Relaxed structures: In3GaAl2N6

A uniaxial stress strained In3GaAl2N6 along [0001]. Positive strain is tensile. Indices refer to the conventional cell of the ordered crystal (P3m1). The atoms and the rest of the lattice relaxed, so that the only stress is the imposed one.

In3GaAl2N6 (P3m1), -1% uniaxial strain along [0001], relaxed in PBEsol (VASP):
{"group": "P3m1", "cell": {"a": 3.34, "c": 16.172}, "sites": [["Al", "1a", 0, 0, 0.682], ["Al", "1c", "2/3", "1/3", 0.8299], ["Ga", "1a", 0, 0, 0.9816], ["In", "1a", 0, 0, 0.334], ["In", "1c", "2/3", "1/3", 0.1512], ["In", "1c", "2/3", "1/3", 0.5166], ["N", "1a", 0, 0, 0.2016], ["N", "1a", 0, 0, 0.5665], ["N", "1a", 0, 0, 0.8615], ["N", "1c", "2/3", "1/3", 0.0168], ["N", "1c", "2/3", "1/3", 0.3843], ["N", "1c", "2/3", "1/3", 0.714]]}

In3GaAl2N6 (P3m1), -2% uniaxial strain along [0001], relaxed in PBEsol (VASP):
{"group": "P3m1", "cell": {"a": 3.35, "c": 16.009}, "sites": [["Al", "1a", 0, 0, 0.6826], ["Al", "1c", "2/3", "1/3", 0.8303], ["Ga", "1a", 0, 0, 0.9819], ["In", "1a", 0, 0, 0.3345], ["In", "1c", "2/3", "1/3", 0.1516], ["In", "1c", "2/3", "1/3", 0.5172], ["N", "1a", 0, 0, 0.2011], ["N", "1a", 0, 0, 0.5662], ["N", "1a", 0, 0, 0.8609], ["N", "1c", "2/3", "1/3", 0.0162], ["N", "1c", "2/3", "1/3", 0.3838], ["N", "1c", "2/3", "1/3", 0.7137]]}

In3GaAl2N6 (P3m1), -3% uniaxial strain along [0001], relaxed in PBEsol (VASP):
{"group": "P3m1", "cell": {"a": 3.361, "c": 15.845}, "sites": [["Al", "1a", 0, 0, 0.6832], ["Al", "1c", "2/3", "1/3", 0.8308], ["Ga", "1a", 0, 0, 0.9821], ["In", "1a", 0, 0, 0.3351], ["In", "1c", "2/3", "1/3", 0.152], ["In", "1c", "2/3", "1/3", 0.518], ["N", "1a", 0, 0, 0.2005], ["N", "1a", 0, 0, 0.5658], ["N", "1a", 0, 0, 0.8603], ["N", "1c", "2/3", "1/3", 0.0155], ["N", "1c", "2/3", "1/3", 0.3834], ["N", "1c", "2/3", "1/3", 0.7133]]}

In3GaAl2N6 (P3m1), -3% uniaxial strain along [0001], other dimensions held, relaxed in PBEsol (VASP):
{"group": "P3m1", "cell": {"a": 3.331, "c": 15.845}, "sites": [["Al", "1a", 0, 0, 0.6832], ["Al", "1c", "2/3", "1/3", 0.8307], ["Ga", "1a", 0, 0, 0.9819], ["In", "1a", 0, 0, 0.3346], ["In", "1c", "2/3", "1/3", 0.1514], ["In", "1c", "2/3", "1/3", 0.5175], ["N", "1a", 0, 0, 0.2008], ["N", "1a", 0, 0, 0.5663], ["N", "1a", 0, 0, 0.8605], ["N", "1c", "2/3", "1/3", 0.0157], ["N", "1c", "2/3", "1/3", 0.3838], ["N", "1c", "2/3", "1/3", 0.7136]]}
